Relaxed structures: YInAl2N4

In YInAl2N4, every Y atom was replaced by Sc or La. Each began in the structure of YInAl2N4, and the atoms and the lattice relaxed within its symmetry.

YInAl2N4 (I-4), relaxed in MS1 (VASP):
{"group": "I-4", "cell": {"a": 4.847, "c": 9.065}, "sites": [["Al", "2a", 0, 0, 0], ["Al", "2c", 0, 0.5, 0.25], ["In", "2d", 0, 0.5, 0.75], ["N", "8g", 0.1937, 0.2462, 0.1267], ["Y", "2b", 0, 0, 0.5]]}

ScInAl2N4 (I-4), relaxed in r2SCAN (VASP):
{"group": "I-4", "cell": {"a": 4.698, "c": 9.068}, "sites": [["Al", "2a", 0, 0, 0], ["Al", "2c", 0, 0.5, 0.25], ["In", "2d", 0, 0.5, 0.75], ["N", "8g", 0.207, 0.2565, 0.1219], ["Sc", "2b", 0, 0, 0.5]]}

ScInAl2N4 (I-4), relaxed in LDA (GPAW):
{"group": "I-4", "cell": {"a": 4.642, "c": 8.997}, "sites": [["Al", "2a", 0, 0, 0], ["Al", "2c", 0, 0.5, 0.25], ["In", "2d", 0, 0.5, 0.75], ["N", "8g", 0.2111, 0.257, 0.1216], ["Sc", "2b", 0, 0, 0.5]]}

ScInAl2N4 (I-4), relaxed in MS1 (VASP):
{"group": "I-4", "cell": {"a": 4.716, "c": 9.084}, "sites": [["Al", "2a", 0, 0, 0], ["Al", "2c", 0, 0.5, 0.25], ["In", "2d", 0, 0.5, 0.75], ["N", "8g", 0.2052, 0.2566, 0.1218], ["Sc", "2b", 0, 0, 0.5]]}

LaInAl2N4 (I-4), relaxed in PBEsol (VASP):
{"group": "I-4", "cell": {"a": 5.059, "c": 8.546}, "sites": [["Al", "2a", 0, 0, 0], ["Al", "2c", 0, 0.5, 0.25], ["In", "2d", 0, 0.5, 0.75], ["La", "2b", 0, 0, 0.5], ["N", "8g", 0.1861, 0.2334, 0.1341]]}

LaInAl2N4 (I-4), relaxed in LDA (GPAW):
{"group": "I-4", "cell": {"a": 5.085, "c": 8.189}, "sites": [["Al", "2a", 0, 0, 0], ["Al", "2c", 0, 0.5, 0.25], ["In", "2d", 0, 0.5, 0.75], ["La", "2b", 0, 0, 0.5], ["N", "8g", 0.1871, 0.2308, 0.1365]]}

LaInAl2N4 (I-4), relaxed in MS1 (VASP):
{"group": "I-4", "cell": {"a": 5.011, "c": 8.86}, "sites": [["Al", "2a", 0, 0, 0], ["Al", "2c", 0, 0.5, 0.25], ["In", "2d", 0, 0.5, 0.75], ["La", "2b", 0, 0, 0.5], ["N", "8g", 0.183, 0.2358, 0.1323]]}

LaInAl2N4 (I-4), held on the lattice of YInAl2N4, relaxed in r2SCAN (VASP):
{"group": "I-4", "cell": {"a": 4.847, "c": 9.013}, "sites": [["Al", "2a", 0, 0, 0], ["Al", "2c", 0, 0.5, 0.25], ["In", "2d", 0, 0.5, 0.75], ["La", "2b", 0, 0, 0.5], ["N", "8g", 0.1823, 0.234, 0.1332]]}

LaInAl2N4 (I-4), held on the lattice of YInAl2N4, relaxed in PBEsol (VASP):
{"group": "I-4", "cell": {"a": 4.829, "c": 9.04}, "sites": [["Al", "2a", 0, 0, 0], ["Al", "2c", 0, 0.5, 0.25], ["In", "2d", 0, 0.5, 0.75], ["La", "2b", 0, 0, 0.5], ["N", "8g", 0.1845, 0.2343, 0.133]]}

LaInAl2N4 (I-4), held on the lattice of YInAl2N4, relaxed in LDA (GPAW):
{"group": "I-4", "cell": {"a": 4.787, "c": 8.958}, "sites": [["Al", "2a", 0, 0, 0], ["Al", "2c", 0, 0.5, 0.25], ["In", "2d", 0, 0.5, 0.75], ["La", "2b", 0, 0, 0.5], ["N", "8g", 0.1852, 0.2327, 0.1339]]}

LaInAl2N4 (I-4), held on the lattice of YInAl2N4, relaxed in MS1 (VASP):
{"group": "I-4", "cell": {"a": 4.847, "c": 9.064}, "sites": [["Al", "2a", 0, 0, 0], ["Al", "2c", 0, 0.5, 0.25], ["In", "2d", 0, 0.5, 0.75], ["La", "2b", 0, 0, 0.5], ["N", "8g", 0.1822, 0.2358, 0.1322]]}
